Computed properties of Pd5Al7 (I4mm)

This crystal was modelled from Pd5Sn7 (I4mm) by replacing Sn by Al.

Method
The DFT code relaxed the cell in r2SCAN, with the DFT code's soft PAW datasets, plane waves to 500 eV, Gaussian smearing of 0.1 eV. A copy was also relaxed with the hybrid HSE06, PBEsol and the machine-learned potential SevenNet-l3i5.

Computing times, on virtual CPUs of a shared Intel Xeon server
Method | k-points | One run
r2SCAN | 6×6×6 | 2.2 min on 1 CPU
PBEsol | 6×6×6 | 70 s on 1 CPU
HSE06 | 6×6×6 | 2.4 min on 8 CPUs
HSE03 | 6×6×6 | 1.9 min on 8 CPUs
SevenNet-l3i5 | n/a | 1 s on 1 CPU
One run is the wall time to compute the 12-atom cell from scratch, at fixed geometry with those k-points, plus any analysis of its bands, orbitals and charges, which differs between methods.

HSE06 tends to make a metal's bands too wide and its moments too large, so a GGA is often nearer to measurement. The density of states is a broadened average over interpolated bands, and can be 20% or more from the value at the Fermi level itself.

Structure
The crystal is tetragonal (I4mm). Its primitive cell in extended XYZ format, in Å:
12
Lattice="-4.087 -2.9767 4.087 4.087 -2.9767 -4.087 4.087 2.9767 4.087" pbc="T T T"
Pd 0 -5.878 0
Pd 0 -3.945 2.022
Pd 2.022 -3.945 0
Pd 4.087 -0.969 2.066
Pd 2.066 -0.969 4.087
Al 0 -2.293 0
Al 0 -2.466 4.087
Al 4.087 -2.466 0
Al 1.79 0.115 1.79
Al -2.297 -2.862 2.297
Al 2.297 -2.862 2.297
Al 2.297 -2.862 -2.297

Stability
At 0 K, r2SCAN finds no imaginary vibration at the zone centre.

Properties
Property | r2SCAN | HSE06 | PBEsol | SevenNet-l3i5
Formation energy (eV/atom) | −0.670 | −0.786 | −0.664 | −0.673
Volume per atom (Å³) | 16.57 | 16.53 | 16.39 | 17.23
Bulk modulus (GPa) | n/a | n/a | 129 | 123
Density of states within 0.4 eV of E_F (states/eV per atom) | 0.31 | 0.27 | 0.33 | n/a
Highest phonon at Γ (cm⁻¹) | 361 | n/a | 369 | 324

It has no band gap in r2SCAN. It has none in HSE06 or HSE03 either.